Relaxed structures: Sc2Pt9Zn

One point defect at a time was put into Sc2Pt9Zn: Pt vacancy (site 2 of 4); H interstitial. The perfect cell has 24 atoms. Its lattice was held, and the atoms relaxed.

Sc2Pt9Zn (P4/mmm), relaxed in r2SCAN:
{"group": "P4/mmm", "cell": {"a": 3.958, "c": 11.809}, "sites": [["Pt", "1c", 0.5, 0.5, 0], ["Pt", "2e", 0, 0.5, 0.5], ["Pt", "2h", 0.5, 0.5, 0.3309], ["Pt", "4i", 0, 0.5, 0.1618], ["Sc", "2g", 0, 0, 0.3291], ["Zn", "1a", 0, 0, 0]]}

Sc2Pt9Zn (P4/mmm), relaxed in PBEsol:
{"group": "P4/mmm", "cell": {"a": 3.934, "c": 11.732}, "sites": [["Pt", "1c", 0.5, 0.5, 0], ["Pt", "2e", 0, 0.5, 0.5], ["Pt", "2h", 0.5, 0.5, 0.331], ["Pt", "4i", 0, 0.5, 0.1623], ["Sc", "2g", 0, 0, 0.3293], ["Zn", "1a", 0, 0, 0]]}

Sc2Pt9Zn (P4/mmm), relaxed in r2SCAN+SOC:
{"group": "P4/mmm", "cell": {"a": 3.956, "c": 11.796}, "sites": [["Pt", "1c", 0.5, 0.5, 0], ["Pt", "2e", 0, 0.5, 0.5], ["Pt", "2h", 0.5, 0.5, 0.3311], ["Pt", "4i", 0, 0.5, 0.1619], ["Sc", "2g", 0, 0, 0.3292], ["Zn", "1a", 0, 0, 0]]}

A neutral Pt vacancy (site 2 of 4) in Sc2Pt9Zn (P4/mmm), 24-atom cell, relaxed in r2SCAN:
{"group": "Fmmm", "cell": {"a": 7.916, "b": 7.916, "c": 23.618}, "sites": [["Pt", "4b", 0, 0, 0.5], ["Pt", "8c", 0, 0.25, 0.25], ["Pt", "8e", 0.25, 0.25, 0], ["Pt", "8i", 0, 0, 0.1673], ["Pt", "8i", 0, 0, 0.3297], ["Pt", "16j", 0.25, 0.25, 0.1675], ["Pt", "16m", 0, 0.2455, 0.4169], ["Sc", "16n", 0.2426, 0, 0.0836], ["Zn", "8d", 0.25, 0, 0.25]]}

A neutral Pt vacancy (site 2 of 4) in Sc2Pt9Zn (P4/mmm), 24-atom cell, relaxed in PBEsol:
{"group": "Fmmm", "cell": {"a": 7.868, "b": 7.868, "c": 23.465}, "sites": [["Pt", "4b", 0, 0, 0.5], ["Pt", "8c", 0, 0.25, 0.25], ["Pt", "8e", 0.25, 0.25, 0], ["Pt", "8i", 0, 0, 0.1673], ["Pt", "8i", 0, 0, 0.3302], ["Pt", "16j", 0.25, 0.25, 0.1675], ["Pt", "16m", 0, 0.245, 0.4168], ["Sc", "16n", 0.242, 0, 0.0833], ["Zn", "8d", 0.25, 0, 0.25]]}

A neutral Pt vacancy (site 2 of 4) in Sc2Pt9Zn (P4/mmm), 24-atom cell, relaxed in r2SCAN+SOC:
{"group": "Fmmm", "cell": {"a": 7.912, "b": 7.912, "c": 23.593}, "sites": [["Pt", "4b", 0, 0, 0.5], ["Pt", "8c", 0, 0.25, 0.25], ["Pt", "8e", 0.25, 0.25, 0], ["Pt", "8i", 0, 0, 0.1674], ["Pt", "8i", 0, 0, 0.3299], ["Pt", "16j", 0.25, 0.25, 0.1676], ["Pt", "16m", 0, 0.245, 0.4169], ["Sc", "16n", 0.2418, 0, 0.0834], ["Zn", "8d", 0.25, 0, 0.25]]}

A neutral H interstitial in Sc2Pt9Zn (P4/mmm), 24-atom cell, relaxed in r2SCAN:
{"group": "I4/mmm", "cell": {"a": 5.597, "c": 23.618}, "sites": [["H", "2a", 0, 0, 0], ["Pt", "4d", 0, 0.5, 0.25], ["Pt", "8g", 0, 0.5, 0.0852], ["Pt", "8h", 0.2486, 0.2486, 0.5], ["Pt", "16m", 0.2489, 0.2489, 0.3302], ["Sc", "4e", 0, 0, 0.09], ["Sc", "4e", 0, 0, 0.4139], ["Zn", "4e", 0, 0, 0.2492]]}

A neutral H interstitial in Sc2Pt9Zn (P4/mmm), 24-atom cell, relaxed in PBEsol:
{"group": "I4/mmm", "cell": {"a": 5.563, "c": 23.465}, "sites": [["H", "2a", 0, 0, 0], ["Pt", "4d", 0, 0.5, 0.25], ["Pt", "8g", 0, 0.5, 0.0851], ["Pt", "8h", 0.2484, 0.2484, 0.5], ["Pt", "16m", 0.249, 0.249, 0.3305], ["Sc", "4e", 0, 0, 0.0897], ["Sc", "4e", 0, 0, 0.4138], ["Zn", "4e", 0, 0, 0.2493]]}

A neutral H interstitial in Sc2Pt9Zn (P4/mmm), 24-atom cell, relaxed in r2SCAN+SOC:
{"group": "I4/mmm", "cell": {"a": 5.594, "c": 23.593}, "sites": [["H", "2a", 0, 0, 0], ["Pt", "4d", 0, 0.5, 0.25], ["Pt", "8g", 0, 0.5, 0.0851], ["Pt", "8h", 0.2486, 0.2486, 0.5], ["Pt", "16m", 0.2488, 0.2488, 0.3303], ["Sc", "4e", 0, 0, 0.0899], ["Sc", "4e", 0, 0, 0.4139], ["Zn", "4e", 0, 0, 0.2492]]}
